Relaxed structures: In2Al4N5P

In In2Al4N5P, every P atom was replaced by As or Sb. Each began in the structure of In2Al4N5P, and the atoms and the lattice relaxed within its symmetry.

In2Al4N5P (P3m1), unstable to distortion according to a learned potential, relaxed in rev-vdW-DF2 (VASP):
{"group": "P3m1", "cell": {"a": 3.163, "c": 19.028}, "sites": [["Al", "1b", "1/3", "2/3", 0.0446], ["Al", "1b", "1/3", "2/3", 0.3402], ["Al", "1b", "1/3", "2/3", 0.6028], ["Al", "1c", "2/3", "1/3", 0.4713], ["In", "1c", "2/3", "1/3", 0.1943], ["In", "1c", "2/3", "1/3", 0.8962], ["N", "1b", "1/3", "2/3", 0.1434], ["N", "1b", "1/3", "2/3", 0.4402], ["N", "1c", "2/3", "1/3", 0.0149], ["N", "1c", "2/3", "1/3", 0.3102], ["N", "1c", "2/3", "1/3", 0.5712], ["P", "1b", "1/3", "2/3", 0.7306]]}

In2Al4N5Sb (P3m1), unstable to distortion according to a learned potential, relaxed in rev-vdW-DF2 (VASP):
{"group": "P3m1", "cell": {"a": 3.2, "c": 19.619}, "sites": [["Al", "1b", "1/3", "2/3", 0.0526], ["Al", "1b", "1/3", "2/3", 0.3375], ["Al", "1b", "1/3", "2/3", 0.5902], ["Al", "1c", "2/3", "1/3", 0.4635], ["In", "1c", "2/3", "1/3", 0.1964], ["In", "1c", "2/3", "1/3", 0.9094], ["N", "1b", "1/3", "2/3", 0.1489], ["N", "1b", "1/3", "2/3", 0.4348], ["N", "1c", "2/3", "1/3", 0.025], ["N", "1c", "2/3", "1/3", 0.3096], ["N", "1c", "2/3", "1/3", 0.5609], ["Sb", "1b", "1/3", "2/3", 0.7311]]}
